Relaxed structures: SiC

A uniaxial stress strained SiC along [11-20]. Positive strain is tensile. The atoms and the rest of the lattice relaxed, so that the only stress is the imposed one.

SiC (R3m), -0.75% uniaxial strain along [11-20], relaxed in PBE (Quantum ESPRESSO):
{"group": "Cm", "cell": {"a": 5.368, "b": 3.071, "c": 20.327, "beta": 95.09}, "sites": [["C", "2a", 0.0287, 0, 0.0937], ["C", "2a", 0.0328, 0.5, 0.5936], ["C", "2a", 0.1547, 0.5, 0.9683], ["C", "2a", 0.1589, 0, 0.4688], ["C", "2a", 0.2387, 0.5, 0.2185], ["C", "2a", 0.2807, 0, 0.8435], ["C", "2a", 0.4068, 0.5, 0.7185], ["C", "2a", 0.4487, 0, 0.3434], ["Si", "2a", 0.0019, 0.5, 0.5], ["Si", "2a", 0.1238, 0.5, 0.8747], ["Si", "2a", 0.1267, 0, 0.3749], ["Si", "2a", 0.2066, 0.5, 0.1249], ["Si", "2a", 0.2498, 0, 0.7498], ["Si", "2a", 0.3759, 0.5, 0.6249], ["Si", "2a", 0.4166, 0, 0.2498], ["Si", "2a", 0.4978, 0.5, 0.9998]]}

SiC (R3m), +0.75% uniaxial strain along [11-20], relaxed in PBE (Quantum ESPRESSO):
{"group": "Cm", "cell": {"a": 5.351, "b": 3.117, "c": 20.301, "beta": 95.0}, "sites": [["C", "2a", 0.0531, 0.5, 0.6565], ["C", "2a", 0.0944, 0, 0.2814], ["C", "2a", 0.2184, 0.5, 0.1565], ["C", "2a", 0.2596, 0, 0.7814], ["C", "2a", 0.3424, 0, 0.0316], ["C", "2a", 0.3464, 0.5, 0.5311], ["C", "2a", 0.4661, 0.5, 0.9062], ["C", "2a", 0.4704, 0, 0.4063], ["Si", "2a", 0.002, 0.5, 0.5001], ["Si", "2a", 0.0835, 0.5, 0.7503], ["Si", "2a", 0.126, 0, 0.3752], ["Si", "2a", 0.25, 0.5, 0.2503], ["Si", "2a", 0.29, 0, 0.8752], ["Si", "2a", 0.374, 0, 0.1254], ["Si", "2a", 0.3768, 0.5, 0.6252], ["Si", "2a", 0.4979, 0.5, 0.0003]]}

SiC (R3m), +1.5% uniaxial strain along [11-20], relaxed in PBE (Quantum ESPRESSO):
{"group": "Cm", "cell": {"a": 5.342, "b": 3.141, "c": 20.287, "beta": 94.95}, "sites": [["C", "2a", 0.054, 0.5, 0.6565], ["C", "2a", 0.095, 0, 0.2813], ["C", "2a", 0.2179, 0.5, 0.1564], ["C", "2a", 0.2588, 0, 0.7814], ["C", "2a", 0.3408, 0, 0.0315], ["C", "2a", 0.3491, 0.5, 0.5311], ["C", "2a", 0.4635, 0.5, 0.9061], ["C", "2a", 0.472, 0, 0.4063], ["Si", "2a", 0.004, 0.5, 0.5002], ["Si", "2a", 0.0835, 0.5, 0.7504], ["Si", "2a", 0.127, 0, 0.3753], ["Si", "2a", 0.2499, 0.5, 0.2503], ["Si", "2a", 0.2883, 0, 0.8753], ["Si", "2a", 0.3729, 0, 0.1254], ["Si", "2a", 0.3786, 0.5, 0.6252], ["Si", "2a", 0.4957, 0.5, 0.0003]]}

SiC (R3m), +1.5% uniaxial strain along [11-20], other dimensions held, relaxed in PBE (Quantum ESPRESSO):
{"group": "Cm", "cell": {"a": 5.359, "b": 3.141, "c": 20.314, "beta": 95.05}, "sites": [["C", "2a", 0.0536, 0.5, 0.6565], ["C", "2a", 0.0948, 0, 0.2813], ["C", "2a", 0.2181, 0.5, 0.1564], ["C", "2a", 0.2591, 0, 0.7813], ["C", "2a", 0.3414, 0, 0.0315], ["C", "2a", 0.3481, 0.5, 0.5311], ["C", "2a", 0.4645, 0.5, 0.9061], ["C", "2a", 0.4714, 0, 0.4063], ["Si", "2a", 0.0033, 0.5, 0.5002], ["Si", "2a", 0.0834, 0.5, 0.7504], ["Si", "2a", 0.1266, 0, 0.3753], ["Si", "2a", 0.2499, 0.5, 0.2503], ["Si", "2a", 0.2889, 0, 0.8753], ["Si", "2a", 0.3733, 0, 0.1254], ["Si", "2a", 0.3779, 0.5, 0.6252], ["Si", "2a", 0.4965, 0.5, 0.0003]]}
